Relaxed structures: Mg3ZnS4

In Mg3ZnS4, one Zn atom in 4 was replaced by Li, Al or In. All runs used one cell of 32 atoms, in which the atoms and the lattice relaxed.

Li substituting for Zn in Mg3ZnS4 (P-6m2), 1 in 4, spin-polarized, relaxed in PBEsol (VASP):
{"group": "P-6m2", "cell": {"a": 8.462, "c": 10.566}, "sites": [["Li", "1b", 0, 0, 0.5], ["Mg", "1a", 0, 0, 0], ["Mg", "2h", "1/3", "2/3", 0.2525], ["Mg", "3j", 0.5002, 0.0005, 0], ["Mg", "6n", 0.3316, 0.1658, 0.2551], ["S", "1c", "1/3", "2/3", 0], ["S", "1d", "1/3", "2/3", 0.5], ["S", "2g", 0, 0, 0.2465], ["S", "3j", 0.3349, 0.1675, 0], ["S", "3k", 0.3449, 0.1724, 0.5], ["S", "6n", 0.0005, 0.5002, 0.2503], ["Zn", "3k", 0.5052, 0.0103, 0.5]]}

Al substituting for Zn in Mg3ZnS4 (P-6m2), 1 in 4, relaxed in PBEsol (VASP):
{"group": "P-6m2", "cell": {"a": 8.499, "c": 10.503}, "sites": [["Al", "1b", 0, 0, 0.5], ["Mg", "1a", 0, 0, 0], ["Mg", "2h", "1/3", "2/3", 0.2505], ["Mg", "3j", 0.0006, 0.5003, 0], ["Mg", "6n", 0.3351, 0.1676, 0.2498], ["S", "1c", "1/3", "2/3", 0], ["S", "1d", "1/3", "2/3", 0.5], ["S", "2g", 0, 0, 0.2591], ["S", "3j", 0.3306, 0.1653, 0], ["S", "3k", 0.3241, 0.162, 0.5], ["S", "6n", 0.5004, 0.0008, 0.2513], ["Zn", "3k", 0.0044, 0.5022, 0.5]]}

In substituting for Zn in Mg3ZnS4 (P-6m2), 1 in 4, spin-polarized, relaxed in PBEsol (VASP):
{"group": "P-6m2", "cell": {"a": 8.515, "c": 10.646}, "sites": [["In", "1b", 0, 0, 0.5], ["Mg", "1a", 0, 0, 0], ["Mg", "2h", "1/3", "2/3", 0.248], ["Mg", "3j", 0.0009, 0.5004, 0], ["Mg", "6n", 0.337, 0.1685, 0.2472], ["S", "1c", "1/3", "2/3", 0], ["S", "1d", "1/3", "2/3", 0.5], ["S", "2g", 0, 0, 0.2437], ["S", "3j", 0.3345, 0.1672, 0], ["S", "3k", 0.3553, 0.1776, 0.5], ["S", "6n", 0.0015, 0.5007, 0.2501], ["Zn", "3k", 0.0013, 0.5006, 0.5]]}
